Relaxed structures: Hf5Si3

The amount of Fe in Hf5Si3 was varied, by putting it in place of one Si atom in cells of 48, 32 and 16 atoms. In each cell the atoms and the lattice relaxed.

Hf5Si3 (P63/mcm), relaxed in HSE12s:
{"group": "P6_3/mcm", "cell": {"a": 7.877, "c": 5.496}, "sites": [["Hf", "4d", "1/3", "2/3", 0], ["Hf", "6g", 0, 0.2531, 0.25], ["Si", "6g", 0, 0.3904, 0.75]]}

Fe substituting for Si in Hf5Si3 (P63/mcm), 5.56% Fe, spin-polarized, relaxed in r2SCAN:
48
Lattice="-3.9329 -6.7953 5.4991 7.8641 0 5.498 -3.9329 6.7953 5.4991" pbc="T T T"
Hf 1.928 0 1.372
Si 3.087 0 4.036
Si -1.534 -2.657 4.119
Hf 0.99 -1.705 4.131
Hf -1.981 0 4.123
Hf 5.883 0 4.127
Hf 0.99 1.705 4.131
Si -1.534 2.657 4.119
Hf -3.924 -2.269 5.499
Hf 3.927 -2.248 5.501
Hf 3.927 2.248 5.501
Hf -3.924 2.269 5.499
Si -2.395 -4.14 6.883
Si 1.538 -2.657 6.871
Hf -0.984 -1.713 6.866
Si -3.056 0 6.86
Hf 1.981 0 6.877
Si 4.8 0 6.891
Hf -0.984 1.713 6.866
Si 1.538 2.657 6.871
Si -2.395 4.14 6.883
Hf 0.009 -4.539 8.25
Hf -3.933 -2.251 8.245
Hf 3.931 -2.267 8.248
Hf -3.933 2.251 8.245
Hf 3.931 2.267 8.248
Hf 0.009 4.539 8.25
Si 2.401 -4.144 9.637
Si -1.528 -2.653 9.613
Hf -6.875 -1.703 9.618
Hf 1.001 -1.706 9.62
Hf -1.981 0 9.623
Si 3.077 0 9.622
Hf -6.875 1.703 9.618
Hf 1.001 1.706 9.62
Si -1.528 2.653 9.613
Si 2.401 4.144 9.637
Si -4.779 0 9.708
Hf -3.929 -2.256 10.995
Hf -3.929 2.256 10.995
Hf 2.938 -5.071 12.382
Si 1.524 -2.646 12.365
Hf -1.003 -1.659 12.371
Fe -3.181 0 12.373
Hf 2.013 0 12.371
Hf -1.003 1.659 12.371
Si 1.524 2.646 12.365
Hf 2.938 5.071 12.382

Fe substituting for Si in Hf5Si3 (P63/mcm), 5.56% Fe, spin-polarized, relaxed in PBEsol:
48
Lattice="-3.9075 -6.7463 5.4589 7.8129 0 5.4574 -3.9075 6.7463 5.4589" pbc="T T T"
Hf -0.981 -1.7 1.378
Hf -0.981 1.7 1.378
Si 3.069 0 4.009
Si -1.525 -2.647 4.101
Hf 0.978 -1.678 4.101
Hf -1.959 0 4.096
Hf 0.978 1.678 4.101
Si -1.525 2.647 4.101
Hf -3.902 -2.261 5.46
Hf 3.905 -2.221 5.458
Hf 3.905 2.221 5.458
Hf -3.902 2.261 5.46
Si -2.373 -4.11 6.831
Si 1.531 -2.645 6.819
Hf -0.976 -1.694 6.818
Si -3.051 0 6.809
Hf 1.954 0 6.83
Si 4.764 0 6.839
Hf -0.976 1.694 6.818
Si 1.531 2.645 6.819
Si -2.373 4.11 6.831
Hf 0.013 -4.519 8.184
Hf -3.91 -2.236 8.187
Hf 3.911 -2.242 8.188
Hf -3.91 2.236 8.187
Hf 3.911 2.242 8.188
Hf 0.013 4.519 8.184
Si -1.519 -2.644 9.541
Hf 0.989 -1.681 9.549
Hf 0.989 1.681 9.549
Si -1.519 2.644 9.541
Si 2.383 -4.107 9.561
Si -4.753 0 9.601
Hf -1.973 0 9.573
Si 3.064 0 9.561
Si 2.383 4.107 9.561
Hf -3.894 -2.209 10.922
Hf -3.894 2.209 10.922
Si 1.505 -2.632 12.271
Hf -1.012 -1.63 12.277
Hf -5.87 0 12.274
Fe -3.127 0 12.309
Hf 1.98 0 12.274
Hf -1.012 1.63 12.277
Si 1.505 2.632 12.271
Hf 0.977 -1.676 15.006
Hf -1.978 0 14.986
Hf 0.977 1.676 15.006

Fe substituting for Si in Hf5Si3 (P63/mcm), 5.56% Fe, spin-polarized, relaxed in HSE06:
48
Lattice="-3.9393 -6.8081 5.5176 7.8771 0 5.5166 -3.9393 6.8081 5.5176" pbc="T T T"
Hf 1.912 0 1.377
Si -1.539 -2.663 4.128
Hf 0.993 -1.715 4.145
Hf -1.987 0 4.137
Si 3.089 0 4.054
Hf 0.993 1.715 4.145
Si -1.539 2.663 4.128
Hf 5.9 0 4.169
Hf -3.931 -2.27 5.516
Hf 3.935 -2.257 5.523
Hf -3.931 2.27 5.516
Hf 3.935 2.257 5.523
Si -2.399 -4.146 6.903
Si 1.541 -2.666 6.894
Hf -0.987 -1.72 6.887
Si -3.057 0 6.878
Hf 1.985 0 6.903
Si 4.806 0 6.922
Hf -0.987 1.72 6.887
Si 1.541 2.666 6.894
Si -2.399 4.146 6.903
Hf 0.005 -4.544 8.283
Hf -3.935 -2.255 8.269
Hf 3.934 -2.275 8.277
Hf -3.935 2.255 8.269
Hf 3.934 2.275 8.277
Hf 0.005 4.544 8.283
Hf -6.884 -1.712 9.649
Hf -1.975 0 9.625
Hf -6.884 1.712 9.649
Si 2.403 -4.154 9.67
Si -1.532 -2.655 9.651
Hf 1.007 -1.713 9.653
Si -4.788 0 9.735
Si 3.084 0 9.651
Hf 1.007 1.713 9.653
Si -1.532 2.655 9.651
Si 2.403 4.154 9.67
Hf -3.94 -2.266 11.026
Hf -3.94 2.266 11.026
Hf 2.941 -5.076 12.423
Si 1.533 -2.652 12.409
Hf -0.993 -1.669 12.415
Fe -3.212 0 12.419
Hf 2.024 0 12.409
Hf -0.993 1.669 12.415
Si 1.533 2.652 12.409
Hf 2.941 5.076 12.423

Fe substituting for Si in Hf5Si3 (P63/mcm), 8.33% Fe, spin-polarized, relaxed in r2SCAN:
{"group": "Amm2", "cell": {"a": 11.019, "b": 13.586, "c": 7.86}, "sites": [["Fe", "2a", 0, 0, 0.5955], ["Hf", "2a", 0, 0, 0.2478], ["Hf", "2b", 0.5, 0, 0.2521], ["Hf", "4c", 0.25, 0, 0.7491], ["Hf", "4d", 0, 0.1215, 0.8719], ["Hf", "4e", 0.5, 0.1268, 0.8747], ["Hf", "8f", 0.1251, 0.1668, 0.5013], ["Hf", "8f", 0.2535, 0.1251, 0.1268], ["Hf", "8f", 0.3753, 0.1652, 0.4999], ["Si", "2b", 0.5, 0, 0.6114], ["Si", "4c", 0.2412, 0, 0.3933], ["Si", "4d", 0, 0.1951, 0.1946], ["Si", "4e", 0.5, 0.1954, 0.1955], ["Si", "8f", 0.2515, 0.1953, 0.8057]]}

Fe substituting for Si in Hf5Si3 (P63/mcm), 8.33% Fe, spin-polarized, relaxed in PBEsol:
{"group": "Amm2", "cell": {"a": 10.93, "b": 13.467, "c": 7.811}, "sites": [["Fe", "2a", 0, 0, 0.5928], ["Hf", "2a", 0, 0, 0.2502], ["Hf", "2b", 0.5, 0, 0.2497], ["Hf", "4c", 0.2489, 0, 0.7481], ["Hf", "4d", 0, 0.12, 0.871], ["Hf", "4e", 0.5, 0.1261, 0.8753], ["Hf", "8f", 0.1245, 0.1648, 0.5038], ["Hf", "8f", 0.2529, 0.1238, 0.1262], ["Hf", "8f", 0.3747, 0.165, 0.4993], ["Si", "2b", 0.5, 0, 0.61], ["Si", "4c", 0.2423, 0, 0.3936], ["Si", "4d", 0, 0.1954, 0.1948], ["Si", "4e", 0.5, 0.196, 0.1954], ["Si", "8f", 0.2507, 0.1961, 0.8059]]}

Fe substituting for Si in Hf5Si3 (P63/mcm), 8.33% Fe, spin-polarized, relaxed in HSE06:
{"group": "Amm2", "cell": {"a": 11.066, "b": 13.619, "c": 7.873}, "sites": [["Fe", "2b", 0.5, 0, 0.5934], ["Hf", "2a", 0, 0, 0.2533], ["Hf", "2b", 0.5, 0, 0.2448], ["Hf", "4c", 0.2472, 0, 0.7506], ["Hf", "4d", 0, 0.1272, 0.8744], ["Hf", "4e", 0.5, 0.1223, 0.8731], ["Hf", "8f", 0.1244, 0.1655, 0.5002], ["Hf", "8f", 0.246, 0.1257, 0.1271], ["Hf", "8f", 0.3746, 0.1673, 0.5006], ["Si", "2a", 0, 0, 0.6114], ["Si", "4c", 0.2584, 0, 0.3931], ["Si", "4d", 0, 0.1953, 0.1958], ["Si", "4e", 0.5, 0.1954, 0.1949], ["Si", "8f", 0.2485, 0.1952, 0.8054]]}

Fe substituting for Si in Hf5Si3 (P63/mcm), 16.7% Fe, spin-polarized, relaxed in r2SCAN:
16
Lattice="0 0 5.541 7.8654 0 0 3.9327 6.7676 0" pbc="T T T"
Hf 3.947 2.226 0
Hf 7.88 4.542 0
Hf 1.945 0 1.385
Fe 4.707 0 1.385
Hf 6.868 1.646 1.385
Si 9.399 2.648 1.385
Si 5.467 4.12 1.385
Hf 10.801 5.121 1.385
Hf 3.947 2.226 2.771
Hf 7.88 4.542 2.771
Si 3.09 0 4.156
Hf 5.897 0 4.156
Hf 0.997 1.682 4.156
Si 6.348 2.649 4.156
Si 2.416 4.119 4.156
Hf 4.93 5.086 4.156

Fe substituting for Si in Hf5Si3 (P63/mcm), 16.7% Fe, spin-polarized, relaxed in PBEsol:
16
Lattice="0 0 5.5135 7.7949 0 0 3.8974 6.6842 0" pbc="T T T"
Hf 3.926 2.173 0.002
Hf 7.824 4.511 0.002
Hf 1.966 0 1.378
Fe 4.646 0 1.378
Hf 6.789 1.602 1.378
Si 9.312 2.617 1.378
Si 5.415 4.067 1.378
Hf 10.686 5.082 1.378
Hf 3.926 2.173 2.755
Hf 7.824 4.511 2.755
Si 3.059 0 4.135
Hf 5.821 0 4.135
Hf 0.984 1.638 4.135
Si 6.291 2.634 4.135
Si 2.394 4.05 4.135
Hf 4.881 5.046 4.135

Fe substituting for Si in Hf5Si3 (P63/mcm), 16.7% Fe, spin-polarized, relaxed in HSE06:
16
Lattice="0 0 5.5741 7.8771 0 0 3.9385 6.7962 0" pbc="T T T"
Hf 1.938 0 1.394
Fe 4.704 0 1.394
Hf 6.887 1.669 1.394
Si 9.416 2.658 1.394
Si 5.478 4.138 1.394
Hf 10.826 5.127 1.394
Hf 3.947 2.251 2.788
Hf 7.885 4.545 2.788
Si 3.101 0 4.181
Hf 5.922 0 4.181
Hf 1.002 1.696 4.181
Si 6.353 2.653 4.181
Si 2.415 4.143 4.181
Hf 4.941 5.1 4.181
Hf 3.947 2.251 5.573
Hf 7.885 4.545 5.573

Fe substituting for Si in Hf5Si3 (P63/mcm), 16.7% Fe, spin-polarized, relaxed in HSE12s:
16
Lattice="0 0 5.5705 7.8995 0 0 3.9497 6.8297 0" pbc="T T T"
Hf 1.953 0 1.393
Fe 4.734 0 1.393
Hf 6.918 1.697 1.393
Si 1.546 2.665 1.393
Si 5.495 4.165 1.393
Hf 2.968 5.133 1.393
Hf 3.945 2.297 2.788
Hf 7.894 4.532 2.788
Si 3.115 0 4.178
Hf 5.945 0 4.178
Hf 1.006 1.716 4.178
Si 6.365 2.655 4.178
Si 2.416 4.175 4.178
Hf 4.956 5.114 4.178
Hf 3.945 2.297 5.568
Hf 7.894 4.532 5.568
